Magnetic moments of Li3FeP2O8 (P21/m)

The starting structure is Materials Project mp-773399.

Method
VASP relaxed the atoms and the lattice in PBE+U, with PBE PAW potentials (Li_sv, O, P, Fe_pv), a 520 eV cutoff, Gaussian smearing of 0.05 eV, U = 5.3 eV on Fe d and 5×4×2 k-points along the computed cell's own vectors. r2SCAN was run once at that geometry, with no U, from the same starting spins. The spins are collinear and spin–orbit coupling is left out, so no moment has an orbital part. An atom's moment is the part within a sphere round it, so the atoms' moments needn't add up to the cell's. In a test, such moments on V to Ni lay typically 0.2 to 0.4 μB from measured ordered moments. In a test, a search of spin orders like the one below ended with antiparallel spins for three in four known antiferromagnets, and with parallel ones for seven in eight ferromagnets.

Computing times, on virtual CPUs of a shared server
Method | k-points | Work | Runs | Total CPU time
PBE+U (VASP) | 5×4×2 | 1 cell of 28 atoms, relaxed | 4 | 85 min
r2SCAN (VASP) | 5×4×2 | 1 cell of 28 atoms, fixed geometry | 1 | 42 min
A total includes any relaxation, mostly from another method's geometry, and further runs for band edges, spin states, other properties or references, whose cells and meshes can differ.

The PBE+U formation energy is against the pure elements, each relaxed by the same method but with no U on Fe. It includes the fitted corrections of Wang et al. (2021) that the Materials Project uses: −0.687 eV for each O and −2.256 eV for each Fe. In a test on known compounds, such values lay typically 0.05 eV per atom from measured enthalpies, and over 0.18 in one case of ten. It doesn't show whether the crystal is stable against other compounds.

Structure
The crystal is monoclinic (P21/m). Its 28-atom cell in POSCAR format:
Li3FeP2O8
1.0
4.7286 0 0.0001
0 5.9195 0
-0.085 0 10.2243
Li O P Fe
6 16 4 2
Direct
0 0.5 0
0 0 0
0.5183 0.75 0.7818
0.4817 0.25 0.2182
0.5 0.5 0.5
0.5 0 0.5
0.3058 0.75 0.9587
0.6942 0.25 0.0413
0.2588 0.25 0.8885
0.7412 0.75 0.1115
0.7471 0.75 0.5877
0.2529 0.25 0.4123
0.7937 0.25 0.5475
0.2063 0.75 0.4525
0.7274 0.4542 0.8258
0.7274 0.0458 0.8258
0.2726 0.9542 0.1742
0.2726 0.5458 0.1742
0.2 0.9616 0.6629
0.2 0.5384 0.6629
0.8 0.4616 0.3371
0.8 0.0384 0.3371
0.5862 0.25 0.8995
0.4138 0.75 0.1005
0.0679 0.75 0.5931
0.9321 0.25 0.4069
0.9943 0.75 0.2805
0.0057 0.25 0.7195

Spin moments in μB, in the same order of atoms:
PBE+U: 0.00 0.00 0.00 0.00 0.00 0.00 0.01 −0.01 −0.06 0.06 0.00 0.00 −0.06 0.06 −0.09 −0.09 0.09 0.09 −0.07 −0.07 0.07 0.07 0.00 0.00 0.00 0.00 4.33 −4.33
r2SCAN: 0.00 0.00 0.00 0.00 0.00 0.00 0.02 −0.02 −0.08 0.08 0.00 0.00 −0.08 0.08 −0.11 −0.11 0.11 0.11 −0.10 −0.10 0.10 0.10 0.00 0.00 0.00 0.00 4.17 −4.17

Results
Property | Method and value
Net spin moment of the 28-atom cell | PBE+U gives 0.00 μB, r2SCAN gives 0.00 μB
Formation energy | PBE+U gives −2.577 eV/atom
Volume | PBE+U gives 10.22 Å³ per atom

In PBE+U the state given has antiparallel spins that cancel, and a gap at the computed k-points. Its spins started with sizes of 5 μB on Fe. The crystal was first relaxed from a start with parallel spins, and one other pattern of signs was then tried at that geometry. That lay 11 meV per atom of Fe below the first state, so it was relaxed in its turn and is the one given. The first had parallel spins, with a net moment of 10.00 μB for this cell. An order that wasn't tried may lie lower. The relaxation kept the symmetry of the atoms and their starting spins. Any distortions of under 0.02 Å were then averaged out.